Relaxed structures: VIr2Co

One point defect at a time was put into VIr2Co: Ir-on-V antisite; Ir vacancy. The perfect cell has 32 atoms. Its lattice was held, and the atoms relaxed.

VIr2Co (P4/mmm), relaxed in r2SCAN+SOC:
{"group": "P4/mmm", "cell": {"a": 3.762, "c": 3.615}, "sites": [["Co", "1c", 0.5, 0.5, 0], ["Ir", "2e", 0, 0.5, 0.5], ["V", "1a", 0, 0, 0]]}

A neutral Ir-on-V antisite in VIr2Co (P4/mmm), 32-atom cell, relaxed in r2SCAN:
{"group": "I4/mmm", "cell": {"a": 7.529, "c": 14.448}, "sites": [["Co", "8f", 0.25, 0.25, 0.25], ["Co", "8h", 0.248, 0.248, 0], ["Ir", "2a", 0, 0, 0], ["Ir", "16n", 0, 0.2494, 0.3756], ["Ir", "16n", 0, 0.2518, 0.1272], ["V", "2b", 0, 0, 0.5], ["V", "4c", 0, 0.5, 0], ["V", "4d", 0, 0.5, 0.25], ["V", "4e", 0, 0, 0.2515]]}

A neutral Ir-on-V antisite in VIr2Co (P4/mmm), 32-atom cell, relaxed in PBEsol:
{"group": "I4/mmm", "cell": {"a": 7.487, "c": 14.437}, "sites": [["Co", "8f", 0.25, 0.25, 0.25], ["Co", "8h", 0.2482, 0.2482, 0], ["Ir", "2a", 0, 0, 0], ["Ir", "16n", 0, 0.2495, 0.3756], ["Ir", "16n", 0, 0.2517, 0.1271], ["V", "2b", 0, 0, 0.5], ["V", "4c", 0, 0.5, 0], ["V", "4d", 0, 0.5, 0.25], ["V", "4e", 0, 0, 0.2514]]}

A neutral Ir-on-V antisite in VIr2Co (P4/mmm), 32-atom cell, relaxed in r2SCAN+SOC:
{"group": "I4/mmm", "cell": {"a": 7.525, "c": 14.46}, "sites": [["Co", "8f", 0.25, 0.25, 0.25], ["Co", "8h", 0.2484, 0.2484, 0], ["Ir", "2a", 0, 0, 0], ["Ir", "16n", 0, 0.2494, 0.3757], ["Ir", "16n", 0, 0.252, 0.1273], ["V", "2b", 0, 0, 0.5], ["V", "4c", 0, 0.5, 0], ["V", "4d", 0, 0.5, 0.25], ["V", "4e", 0, 0, 0.2514]]}

A neutral Ir vacancy in VIr2Co (P4/mmm), 32-atom cell, relaxed in r2SCAN:
{"group": "Immm", "cell": {"a": 7.529, "b": 7.529, "c": 14.448}, "sites": [["Co", "8l", 0, 0.2464, 0.3744], ["Co", "8l", 0, 0.2568, 0.1258], ["Ir", "2b", 0, 0.5, 0.5], ["Ir", "2c", 0, 0, 0.5], ["Ir", "2d", 0, 0.5, 0], ["Ir", "4i", 0, 0, 0.2456], ["Ir", "4j", 0, 0.5, 0.2542], ["Ir", "8k", 0.25, 0.25, 0.25], ["Ir", "8n", 0.2456, 0.247, 0], ["V", "8m", 0.2425, 0, 0.1205], ["V", "8m", 0.2496, 0, 0.3736]]}

A neutral Ir vacancy in VIr2Co (P4/mmm), 32-atom cell, relaxed in PBEsol:
{"group": "Immm", "cell": {"a": 7.487, "b": 7.487, "c": 14.437}, "sites": [["Co", "8l", 0, 0.247, 0.3746], ["Co", "8l", 0, 0.2562, 0.1259], ["Ir", "2b", 0, 0.5, 0.5], ["Ir", "2c", 0, 0, 0.5], ["Ir", "2d", 0, 0.5, 0], ["Ir", "4i", 0, 0, 0.2465], ["Ir", "4j", 0, 0.5, 0.2541], ["Ir", "8k", 0.25, 0.25, 0.25], ["Ir", "8n", 0.2453, 0.2472, 0], ["V", "8m", 0.2417, 0, 0.1206], ["V", "8m", 0.2496, 0, 0.3738]]}

A neutral Ir vacancy in VIr2Co (P4/mmm), 32-atom cell, relaxed in r2SCAN+SOC:
{"group": "Immm", "cell": {"a": 7.525, "b": 7.525, "c": 14.46}, "sites": [["Co", "8l", 0, 0.2467, 0.3745], ["Co", "8l", 0, 0.2565, 0.1257], ["Ir", "2b", 0, 0.5, 0.5], ["Ir", "2c", 0, 0, 0.5], ["Ir", "2d", 0, 0.5, 0], ["Ir", "4i", 0, 0, 0.2457], ["Ir", "4j", 0, 0.5, 0.2541], ["Ir", "8k", 0.25, 0.25, 0.25], ["Ir", "8n", 0.2457, 0.2473, 0], ["V", "8m", 0.2424, 0, 0.1205], ["V", "8m", 0.2496, 0, 0.3736]]}
